Relaxed structures: ZrAu

Films of ZrAu were cut with (001), (100), (110) or (101) faces. Each has the bulk's composition, and bare surfaces. Indices refer to the conventional cell of the ordered crystal (P4/nmm). On the tetragonal axes of the simpler crystal in which Zr and Au aren't told apart, (001) is of the type {001}, (100) is of the type {100}, (110) is of the type {110} and (101) is of the type {201}. The in-plane lattice was held at the bulk's, and all atoms relaxed.

The (001) surface of ZrAu (P4/nmm), 12.6 Å film, relaxed in r2SCAN:
8
Lattice="3.5432 0 0 0 3.5432 0 0 0 23.7027" pbc="T T F"
Zr 1.772 0 6.567
Au 0 1.772 7.837
Au 1.772 0 9.461
Zr 0 1.772 10.899
Zr 1.772 0 12.804
Au 0 1.772 14.241
Au 1.772 0 15.866
Zr 0 1.772 17.136

The (001) surface of ZrAu (P4/nmm), 12.6 Å film, relaxed in PBEsol:
8
Lattice="3.5066 0 0 0 3.5066 0 0 0 23.7027" pbc="T T F"
Zr 1.753 0 6.594
Au 0 1.753 7.889
Au 1.753 0 9.48
Zr 0 1.753 10.911
Zr 1.753 0 12.792
Au 0 1.753 14.223
Au 1.753 0 15.814
Zr 0 1.753 17.109

The (100) surface of ZrAu (P4/nmm), 12.3 Å film, relaxed in r2SCAN:
14
Lattice="3.5432 0 0 0 6.3485 0 0 0 23.5113" pbc="T T F"
Au 0 2.202 6.494
Zr 0 5.511 6.578
Au 1.772 3.979 8.098
Zr 1.772 0.998 8.239
Au 0 2.392 10.022
Zr 0 5.376 9.978
Zr 1.772 0.951 11.756
Au 1.772 3.992 11.756
Au 0 2.392 13.489
Zr 0 5.376 13.534
Zr 1.772 0.998 15.272
Au 1.772 3.979 15.413
Zr 0 5.511 16.933
Au 0 2.202 17.017

The (100) surface of ZrAu (P4/nmm), 12.3 Å film, relaxed in PBEsol:
14
Lattice="3.5066 0 0 0 6.29 0 0 0 23.5113" pbc="T T F"
Au 0 2.211 6.561
Zr 0 5.461 6.613
Au 1.753 3.938 8.154
Zr 1.753 0.967 8.271
Au 0 2.37 10.031
Zr 0 5.329 9.994
Zr 1.753 0.936 11.756
Au 1.753 3.946 11.756
Au 0 2.37 13.48
Zr 0 5.329 13.517
Zr 1.753 0.967 15.24
Au 1.753 3.938 15.357
Zr 0 5.461 16.898
Au 0 2.211 16.951

The (110) surface of ZrAu (P4/nmm), 12.4 Å film, relaxed in r2SCAN:
20
Lattice="6.3485 0 0 0 5.0108 0 0 0 22.9101" pbc="T T F"
Au 4.044 1.253 6.387
Au 2.305 3.758 6.387
Zr 1.051 1.253 6.574
Zr 5.297 3.758 6.574
Zr 5.389 1.253 8.933
Zr 0.959 3.758 8.933
Au 2.384 1.253 8.98
Au 3.965 3.758 8.98
Zr 0.954 1.253 11.455
Au 3.988 1.253 11.455
Au 2.36 3.758 11.455
Zr 5.395 3.758 11.455
Au 2.384 1.253 13.93
Au 3.965 3.758 13.93
Zr 5.389 1.253 13.977
Zr 0.959 3.758 13.977
Zr 1.051 1.253 16.336
Zr 5.297 3.758 16.336
Au 4.044 1.253 16.523
Au 2.305 3.758 16.523

The (110) surface of ZrAu (P4/nmm), 12.4 Å film, relaxed in PBEsol:
20
Lattice="6.29 0 0 0 4.959 0 0 0 22.9101" pbc="T T F"
Au 3.991 1.24 6.468
Au 2.299 3.719 6.468
Zr 1.018 1.24 6.603
Zr 5.272 3.719 6.603
Au 2.361 1.24 9.004
Zr 5.346 1.24 8.96
Zr 0.944 3.719 8.96
Au 3.929 3.719 9.004
Zr 0.94 1.24 11.455
Au 3.945 1.24 11.455
Au 2.345 3.719 11.455
Zr 5.35 3.719 11.455
Au 2.361 1.24 13.906
Au 3.929 3.719 13.906
Zr 5.346 1.24 13.95
Zr 0.944 3.719 13.95
Zr 1.018 1.24 16.307
Zr 5.272 3.719 16.307
Au 3.991 1.24 16.443
Au 2.299 3.719 16.443

The (101) surface of ZrAu (P4/nmm), 12.2 Å film, relaxed in r2SCAN:
16
Lattice="7.2703 0 0 0 3.5432 0 0 0 24.4887" pbc="T T F"
Au 2.012 1.772 6.487
Zr 0.011 0 7.376
Zr 4.707 1.772 7.942
Au 2.617 0 8.785
Au 0.35 1.772 9.58
Zr 5.524 0 10.381
Zr 2.996 1.772 11.012
Au 0.9 0 11.891
Au 5.907 1.772 12.598
Zr 3.811 0 13.476
Zr 1.282 1.772 14.107
Au 6.457 0 14.909
Au 4.19 1.772 15.703
Zr 2.1 0 16.546
Zr 6.796 1.772 17.112
Au 4.795 0 18.002

The (101) surface of ZrAu (P4/nmm), 12.2 Å film, relaxed in PBEsol:
16
Lattice="7.2014 0 0 0 3.5066 0 0 0 24.4887" pbc="T T F"
Au 2.011 1.753 6.582
Zr 0.002 0 7.404
Zr 4.666 1.753 7.984
Au 2.59 0 8.825
Au 0.352 1.753 9.599
Zr 5.469 0 10.392
Zr 2.973 1.753 11.026
Au 0.888 0 11.892
Au 5.854 1.753 12.597
Zr 3.77 0 13.463
Zr 1.273 1.753 14.097
Au 6.39 0 14.889
Au 4.153 1.753 15.663
Zr 2.076 0 16.504
Zr 6.74 1.753 17.084
Au 4.732 0 17.907
